Orthorhombic LuCrO3 from first principles

The starting structure is Materials Project mp-755471. With the Lu_3 pseudopotential, Lu's bonds to O and F come out up to about 1% shorter than in all-electron runs with the same functional, and volumes up to 4% smaller.

Method
VASP relaxed the atoms and the lattice in PBE+U, with PBE PAW potentials (O, Cr_pv, Lu_3), a 520 eV cutoff, Gaussian smearing of 0.05 eV, U = 3.7 eV on Cr d and 4×3×5 k-points along the computed cell's own vectors. r2SCAN was run once at that geometry, with no U, from the same starting spins. Its potential for Cr has the 3p shell in the core. The spins are collinear and spin–orbit coupling is left out, so no moment has an orbital part. An atom's moment is the part within a sphere round it, so the atoms' moments needn't add up to the cell's. In a test, such moments on V to Ni lay typically 0.2 to 0.4 μB from measured ordered moments. In a test, a search of spin orders like the one below ended with antiparallel spins for three in four known antiferromagnets, and with parallel ones for seven in eight ferromagnets.

Computing times, on virtual CPUs of a shared server
Method | k-points | Work | Runs | Total CPU time
PBE+U (VASP) | 4×3×5 | 1 cell of 20 atoms, relaxed | 6 | 88 min
r2SCAN (VASP) | 4×3×5 | 1 cell of 20 atoms, fixed geometry | 1 | 27 min
A total includes any relaxation, mostly from another method's geometry, and further runs for band edges, spin states, other properties or references, whose cells and meshes can differ.

The PBE+U formation energy is against the pure elements, each relaxed by the same method but with no U on Cr. It includes the fitted corrections of Wang et al. (2021) that the Materials Project uses: −0.687 eV for each O and −1.999 eV for each Cr. In a test on known compounds, such values lay typically 0.05 eV per atom from measured enthalpies, and over 0.18 in one case of ten. It doesn't show whether the crystal is stable against other compounds.

Results
Net spin moment of the 20-atom cell: PBE+U gives 0.00 μB, r2SCAN gives 0.00 μB
Formation energy: PBE+U gives −3.254 eV/atom
Volume: PBE+U gives 10.94 Å³ per atom

In PBE+U the state given has antiparallel spins that cancel, and a gap at the computed k-points. Its spins started with sizes of 4 μB on Cr. The crystal was first relaxed from a start with parallel spins, and two other patterns of signs were then tried at that geometry. The lower lay 4 meV per atom of Cr below the first state, so it was relaxed in its turn and is the one given. The first had parallel spins, with a net moment of 12.00 μB for this cell. So small a difference leaves the true order open. The relaxation kept the symmetry of the atoms and their starting spins. Any distortions of under 0.02 Å were then averaged out.

Structure
The crystal is orthorhombic (Pnma). Its 20-atom cell in POSCAR format:
LuCrO3
1.0
5.5423 0 0
0 7.5736 0
0 0 5.2126
O Cr Lu
12 4 4
Direct
0.4504 0.25 0.1255
0.1939 0.5635 0.1884
0.1939 0.9365 0.1884
0.6939 0.5635 0.3116
0.6939 0.9365 0.3116
0.9504 0.25 0.3745
0.0496 0.75 0.6255
0.3061 0.0635 0.6884
0.3061 0.4365 0.6884
0.8061 0.0635 0.8116
0.8061 0.4365 0.8116
0.5496 0.75 0.8745
0.5 0 0
0.5 0.5 0
0 0 0.5
0 0.5 0.5
0.9287 0.75 0.0219
0.4287 0.75 0.4781
0.5713 0.25 0.5219
0.0713 0.25 0.9781

Spin moments in μB, in the same order of atoms:
PBE+U: 0.00 0.00 0.00 0.00 0.00 0.00 0.00 0.00 0.00 0.00 0.00 0.00 2.87 −2.87 −2.87 2.87 0.00 0.00 0.00 0.00
r2SCAN: 0.00 0.00 0.00 0.00 0.00 0.00 0.00 0.00 0.00 0.00 0.00 0.00 2.79 −2.79 −2.79 2.79 0.00 0.00 0.00 0.00

Experiment
The measured ordered moment of Cr is 2.76 μB at 2 K (Muñoz et al., 2024; it includes the orbital moment), while PBE+U gives 2.87 μB. The measured magnetic order is antiferromagnetic at 2 K (Muñoz et al., 2024).